Relaxed structures: LiAg2Sn

In LiAg2Sn, every Li atom was replaced by Zn, Cd or Au. Each began in the structure of LiAg2Sn, and the atoms and the lattice relaxed within its symmetry.

LiAg2Sn (Fm-3m), relaxed in SCAN (VASP):
{"group": "Fm-3m", "cell": {"a": 6.586}, "sites": [["Ag", "8c", 0.25, 0.25, 0.25], ["Li", "4a", 0, 0, 0], ["Sn", "4b", 0, 0, 0.5]]}

ZnAg2Sn (Fm-3m), unstable to distortion according to a learned potential, relaxed in PBE (SIESTA):
{"group": "Fm-3m", "cell": {"a": 6.783}, "sites": [["Ag", "8c", 0.25, 0.25, 0.25], ["Sn", "4b", 0, 0, 0.5], ["Zn", "4a", 0, 0, 0]]}

CdAg2Sn (Fm-3m), unstable to distortion according to a learned potential, relaxed in PBE (SIESTA):
{"group": "Fm-3m", "cell": {"a": 6.978}, "sites": [["Ag", "8c", 0.25, 0.25, 0.25], ["Cd", "4a", 0, 0, 0], ["Sn", "4b", 0, 0, 0.5]]}

AuAg2Sn (Fm-3m), unstable to distortion according to a learned potential, relaxed in SCAN (VASP):
{"group": "Fm-3m", "cell": {"a": 6.699}, "sites": [["Ag", "8c", 0.25, 0.25, 0.25], ["Au", "4a", 0, 0, 0], ["Sn", "4b", 0, 0, 0.5]]}

AuAg2Sn (Fm-3m), held on the lattice of LiAg2Sn, relaxed in PBEsol (GPAW):
{"group": "Fm-3m", "cell": {"a": 6.55}, "sites": [["Ag", "8c", 0.25, 0.25, 0.25], ["Au", "4a", 0, 0, 0], ["Sn", "4b", 0, 0, 0.5]]}

AuAg2Sn (Fm-3m), held on the lattice of LiAg2Sn, relaxed in PBE (SIESTA):
{"group": "Fm-3m", "cell": {"a": 6.714}, "sites": [["Ag", "8c", 0.25, 0.25, 0.25], ["Au", "4a", 0, 0, 0], ["Sn", "4b", 0, 0, 0.5]]}
